Computed properties of LiTi2TaO6 (Pnnm)

This crystal was modelled from LiLa2TaO6 (P21/c) by replacing La by Ti.

How was it computed?
r2SCAN: meta-GGA DFT (VASP), gave the structure
PBEsol: plane-wave DFT (VASP), relaxed for itself
SevenNet-0: machine-learned potential, relaxed for itself

Computing times, on virtual CPUs of a shared Intel Xeon server
Method | k-points | One run
r2SCAN (VASP) | 7×5×4 | 5 min on 16 CPUs
PBEsol (VASP) | 7×5×4 | 4.3 min on 8 CPUs
HSE06 (VASP) | 4×3×2 | 74 min on 16 CPUs
SevenNet-0 | n/a | 1 s on 1 CPU
One run is the wall time to compute the 20-atom cell from scratch, at fixed geometry with those k-points, plus any analysis of its bands, orbitals and charges, which differs between methods.

An atom moved by 1.2 Å as the cell relaxed, so its bonds may not be those that it was built with. A machine-learned potential finds that this structure, once disturbed, distorts and gains at least 19 meV per atom. r2SCAN tends to overstate a metal's moments. r2SCAN often misses the gap of magnetic compounds like this one. Optical values are for the mean permittivity over polarisations, from direct transitions, broadened by 0.1 eV or more, and lack excitons, local fields and phonons. They have a k-mesh of their own (10×8×6), which can leave them a few per cent off. In tests on transparent crystals, the index at 589 nm was typically 11% too high in PBEsol and 6% too high in r2SCAN. Where d or f shells are partly filled, semilocal DFT can put their empty levels several eV too low, or make an insulator a metal, and the spectrum is then far off. Bulk LiTi2TaO6 was computed with parallel spins. At its relaxed geometry under PBEsol, one antiparallel start ends about 55 meV per magnetic atom higher, and no other order was tried.

Where are the atoms?
{"space_group": "Pnnm (No. 58)", "abc_angstrom": [5.056, 5.183, 8.426], "angles": [90, 90, 90], "sites": [["Li", "2a", 0, 0, 0], ["O", "4g", 0.6914, 0.1703, 0], ["O", "8h", 0.2726, 0.3343, 0.1686], ["Ti", "4f", 0.5, 0, 0.198], ["Ta", "2b", 0, 0, 0.5]]}

What does the calculation predict?
Property | r2SCAN | PBEsol | SevenNet-0
Formation energy (eV/atom) | −3.015 | −2.816 | −2.774
Spin moment per atom (μB) | 0.20 | 0.20 | n/a
Volume per atom (Å³) | 11.04 | 10.81 | 11.27
Reflectance at 589 nm (%) | 7.9 | 7.4 | n/a

It has no band gap in r2SCAN, and the states at the Fermi level are mainly Ti d.

What is known of its stability?
At 0 K, SevenNet-0 finds it unstable, with imaginary vibration at the zone centre (down to 211i cm⁻¹).